Relaxed structures: PtCu3

In PtCu3, one Cu atom in 24 was replaced by Be or Ca. All runs used one cell of 32 atoms, in which the atoms and the lattice relaxed.

Be substituting for Cu in PtCu3 (Pm-3m), 1 in 24, relaxed in r2SCAN:
{"group": "P4/mmm", "cell": {"a": 7.283, "c": 7.479}, "sites": [["Be", "1a", 0, 0, 0], ["Cu", "1b", 0, 0, 0.5], ["Cu", "1c", 0.5, 0.5, 0], ["Cu", "1d", 0.5, 0.5, 0.5], ["Cu", "2e", 0, 0.5, 0.5], ["Cu", "2f", 0, 0.5, 0], ["Cu", "8s", 0, 0.2487, 0.2545], ["Cu", "8t", 0.2503, 0.5, 0.2453], ["Pt", "4j", 0.2384, 0.2384, 0], ["Pt", "4k", 0.2524, 0.2524, 0.5]]}

Be substituting for Cu in PtCu3 (Pm-3m), 1 in 24, relaxed in PBEsol:
{"group": "P4/mmm", "cell": {"a": 7.251, "c": 7.443}, "sites": [["Be", "1a", 0, 0, 0], ["Cu", "1b", 0, 0, 0.5], ["Cu", "1c", 0.5, 0.5, 0], ["Cu", "1d", 0.5, 0.5, 0.5], ["Cu", "2e", 0, 0.5, 0.5], ["Cu", "2f", 0, 0.5, 0], ["Cu", "8s", 0, 0.2488, 0.2543], ["Cu", "8t", 0.2502, 0.5, 0.2454], ["Pt", "4j", 0.2389, 0.2389, 0], ["Pt", "4k", 0.2523, 0.2523, 0.5]]}

Be substituting for Cu in PtCu3 (Pm-3m), 1 in 24, relaxed in HSE06:
{"group": "P4/mmm", "cell": {"a": 7.335, "c": 7.541}, "sites": [["Be", "1a", 0, 0, 0], ["Cu", "1b", 0, 0, 0.5], ["Cu", "1c", 0.5, 0.5, 0], ["Cu", "1d", 0.5, 0.5, 0.5], ["Cu", "2e", 0, 0.5, 0.5], ["Cu", "2f", 0, 0.5, 0], ["Cu", "8s", 0, 0.2489, 0.2559], ["Cu", "8t", 0.2501, 0.5, 0.2444], ["Pt", "4j", 0.2351, 0.2351, 0], ["Pt", "4k", 0.2528, 0.2528, 0.5]]}

Ca substituting for Cu in PtCu3 (Pm-3m), 1 in 24, relaxed in r2SCAN:
{"group": "P4/mmm", "cell": {"a": 7.479, "c": 7.366}, "sites": [["Ca", "1a", 0, 0, 0], ["Cu", "1b", 0, 0, 0.5], ["Cu", "1c", 0.5, 0.5, 0], ["Cu", "1d", 0.5, 0.5, 0.5], ["Cu", "2e", 0, 0.5, 0.5], ["Cu", "2f", 0, 0.5, 0], ["Cu", "8s", 0, 0.2661, 0.257], ["Cu", "8t", 0.2525, 0.5, 0.2534], ["Pt", "4j", 0.2584, 0.2584, 0], ["Pt", "4k", 0.2503, 0.2503, 0.5]]}

Ca substituting for Cu in PtCu3 (Pm-3m), 1 in 24, relaxed in PBEsol:
{"group": "P4/mmm", "cell": {"a": 7.441, "c": 7.328}, "sites": [["Ca", "1a", 0, 0, 0], ["Cu", "1b", 0, 0, 0.5], ["Cu", "1c", 0.5, 0.5, 0], ["Cu", "1d", 0.5, 0.5, 0.5], ["Cu", "2e", 0, 0.5, 0.5], ["Cu", "2f", 0, 0.5, 0], ["Cu", "8s", 0, 0.2649, 0.2564], ["Cu", "8t", 0.2523, 0.5, 0.2532], ["Pt", "4j", 0.2581, 0.2581, 0], ["Pt", "4k", 0.2502, 0.2502, 0.5]]}

Ca substituting for Cu in PtCu3 (Pm-3m), 1 in 24, relaxed in HSE06:
{"group": "P4/mmm", "cell": {"a": 7.527, "c": 7.454}, "sites": [["Ca", "1a", 0, 0, 0], ["Cu", "1b", 0, 0, 0.5], ["Cu", "1c", 0.5, 0.5, 0], ["Cu", "1d", 0.5, 0.5, 0.5], ["Cu", "2e", 0, 0.5, 0.5], ["Cu", "2f", 0, 0.5, 0], ["Cu", "8s", 0, 0.265, 0.2575], ["Cu", "8t", 0.2524, 0.5, 0.2533], ["Pt", "4j", 0.2583, 0.2583, 0], ["Pt", "4k", 0.2505, 0.2505, 0.5]]}
